Relaxed structures: MgSnO2

In MgSnO2, every Mg atom was replaced by Zn or Cd. Each began in the structure of MgSnO2, and the atoms and the lattice relaxed within its symmetry.

MgSnO2 (P4/nmm), unstable to distortion according to a learned potential, relaxed in LDA (CP2K):
{"group": "P4/nmm", "origin": 2, "cell": {"a": 3.902, "c": 8.724}, "sites": [["Mg", "2c", 0.25, 0.25, 0.48], ["O", "2a", 0.25, 0.75, 0], ["O", "2b", 0.25, 0.75, 0.5], ["Sn", "2c", 0.25, 0.25, 0.1273]]}

ZnSnO2 (P4/nmm), unstable to distortion according to a learned potential, relaxed in LDA (CP2K):
{"group": "P4/nmm", "origin": 2, "cell": {"a": 3.868, "c": 8.594}, "sites": [["O", "2a", 0.25, 0.75, 0], ["O", "2b", 0.25, 0.75, 0.5], ["Sn", "2c", 0.25, 0.25, 0.1295], ["Zn", "2c", 0.25, 0.25, 0.4482]]}

CdSnO2 (P4/nmm), unstable to distortion according to a learned potential, relaxed in rev-vdW-DF2 (VASP):
{"group": "P4/nmm", "origin": 2, "cell": {"a": 4.14, "c": 9.4}, "sites": [["Cd", "2c", 0.25, 0.25, 0.4206], ["O", "2a", 0.25, 0.75, 0], ["O", "2b", 0.25, 0.75, 0.5], ["Sn", "2c", 0.25, 0.25, 0.1091]]}

CdSnO2 (P4/nmm), unstable to distortion according to a learned potential, relaxed in LDA (CP2K):
{"group": "P4/nmm", "origin": 2, "cell": {"a": 4.055, "c": 9.233}, "sites": [["Cd", "2c", 0.25, 0.25, 0.4168], ["O", "2a", 0.25, 0.75, 0], ["O", "2b", 0.25, 0.75, 0.5], ["Sn", "2c", 0.25, 0.25, 0.1098]]}

CdSnO2 (P4/nmm), held on the lattice of MgSnO2, relaxed in rev-vdW-DF2 (VASP):
{"group": "P4/nmm", "origin": 2, "cell": {"a": 3.941, "c": 8.968}, "sites": [["Cd", "2c", 0.25, 0.25, 0.4066], ["O", "2a", 0.25, 0.75, 0], ["O", "2b", 0.25, 0.75, 0.5], ["Sn", "2c", 0.25, 0.25, 0.1149]]}

CdSnO2 (P4/nmm), held on the lattice of MgSnO2, relaxed in LDA (CP2K):
{"group": "P4/nmm", "origin": 2, "cell": {"a": 3.901, "c": 8.746}, "sites": [["Cd", "2c", 0.25, 0.25, 0.4068], ["O", "2a", 0.25, 0.75, 0], ["O", "2b", 0.25, 0.75, 0.5], ["Sn", "2c", 0.25, 0.25, 0.1137]]}
